Relaxed structures: LaZn

Biaxial strain was applied to LaZn in the (111) plane. Positive strain is tensile. The atoms and the rest of the lattice relaxed, so that the only stress is the imposed one.

LaZn (Pm-3m), -1% biaxial strain in the (111) plane, relaxed in PBE (VASP):
{"group": "R-3m", "cell": {"a": 5.267, "c": 6.55}, "sites": [["La", "3a", 0, 0, 0], ["Zn", "3b", 0, 0, 0.5]]}

LaZn (Pm-3m), -1% biaxial strain in the (111) plane, relaxed in LDA (CP2K):
{"group": "R-3m", "cell": {"a": 5.143, "c": 6.401}, "sites": [["La", "3a", 0, 0, 0], ["Zn", "3b", 0, 0, 0.5]]}

LaZn (Pm-3m), -2% biaxial strain in the (111) plane, relaxed in PBE (VASP):
{"group": "R-3m", "cell": {"a": 5.214, "c": 6.589}, "sites": [["La", "3a", 0, 0, 0], ["Zn", "3b", 0, 0, 0.5]]}

LaZn (Pm-3m), -2% biaxial strain in the (111) plane, relaxed in LDA (CP2K):
{"group": "R-3m", "cell": {"a": 5.091, "c": 6.445}, "sites": [["La", "3a", 0, 0, 0], ["Zn", "3b", 0, 0, 0.5]]}

LaZn (Pm-3m), -3% biaxial strain in the (111) plane, relaxed in PBE (VASP):
{"group": "R-3m", "cell": {"a": 5.16, "c": 6.631}, "sites": [["La", "3a", 0, 0, 0], ["Zn", "3b", 0, 0, 0.5]]}

LaZn (Pm-3m), -3% biaxial strain in the (111) plane, relaxed in PBEsol (GPAW):
{"group": "R-3m", "cell": {"a": 5.062, "c": 6.512}, "sites": [["La", "3a", 0, 0, 0], ["Zn", "3b", 0, 0, 0.5]]}

LaZn (Pm-3m), -3% biaxial strain in the (111) plane, relaxed in r2SCAN (GPAW):
{"group": "R-3m", "cell": {"a": 5.148, "c": 6.617}, "sites": [["La", "3a", 0, 0, 0], ["Zn", "3b", 0, 0, 0.5]]}

LaZn (Pm-3m), -3% biaxial strain in the (111) plane, relaxed in LDA (CP2K):
{"group": "R-3m", "cell": {"a": 5.039, "c": 6.498}, "sites": [["La", "3a", 0, 0, 0], ["Zn", "3b", 0, 0, 0.5]]}

LaZn (Pm-3m), -3% biaxial strain in the (111) plane, other dimensions held, relaxed in PBE (VASP):
{"group": "R-3m", "cell": {"a": 5.16, "c": 6.516}, "sites": [["La", "3a", 0, 0, 0], ["Zn", "3b", 0, 0, 0.5]]}

LaZn (Pm-3m), -3% biaxial strain in the (111) plane, other dimensions held, relaxed in LDA (CP2K):
{"group": "R-3m", "cell": {"a": 5.039, "c": 6.362}, "sites": [["La", "3a", 0, 0, 0], ["Zn", "3b", 0, 0, 0.5]]}
